Orthorhombic CuSbTe2 from first principles

This crystal was modelled from AuSbTe2 (Amm2) by replacing Au by Cu.

VASP relaxed the cell in r2SCAN, with PBE PAW potentials (Cu, Sb, Te), a 500 eV cutoff, Gaussian smearing of 0.1 eV. That geometry also served for the hybrid HSE06 (VASP). A copy was also relaxed with PBEsol (VASP) and the machine-learned potential PET-MAD-S 1.6.

Computing times, on virtual CPUs of a shared Intel Xeon server
Method | k-points | One run
r2SCAN (VASP) | 10×8×8 | 4.2 min on 2 CPUs
PBEsol (VASP) | 10×8×8 | 2.2 min on 1 CPU
mBEEF (VASP) | 10×8×8 | 9.9 min on 2 CPUs
HSE06 (VASP) | 8×6×6 | 4.1 min on 12 CPUs
PET-MAD-S 1.6 | n/a | under 1 s on 1 CPU
One run is the wall time to compute the 4-atom cell from scratch, at fixed geometry with those k-points, plus any analysis of its bands, orbitals and charges, which differs between methods. HSE06 (VASP) takes its exact exchange from every second k-point along each axis.

A machine-learned potential finds that this structure, once disturbed, distorts and gains at least 6 meV per atom. The Fermi velocity is from interpolated bands, which at times puts it 10 to 20% too low. HSE06 tends to make a metal's bands too wide and its moments too large, so a GGA is often nearer to measurement. The density of states is a broadened average over interpolated bands, and can be 20% or more from the value at the Fermi level itself.

The crystal is orthorhombic (Amm2). Its primitive cell in extended XYZ format, in Å:
4
Lattice="4.0452 0 0 0 2.8915 4.3345 0 -2.8915 4.3345" pbc="T T T"
Sb 2.023 0 6.845
Te 0 0 4.5
Te 2.023 0 1.728
Cu 0 0 0.043

At 0 K, PET-MAD-S 1.6 finds a vibration that is very soft or unstable. In r2SCAN it is unstable against its elements.

Method | Formation energy (eV/atom) | Volume per atom (Å³) | Density of states at E_F (states/eV per atom) | Mean Fermi velocity (10⁵ m/s)
r2SCAN | 0.039 | 25.35 | 0.41 | 6.8
HSE06 | n/a | n/a | 0.33 | 7.6
PBEsol | 0.007 | 24.34 | 0.42 | 7.3
PET-MAD-S 1.6 | 0.029 | 25.44 | n/a | n/a

It has no band gap in r2SCAN, and the states at the Fermi level are mainly Te p and Cu d. It has none in HSE06 either.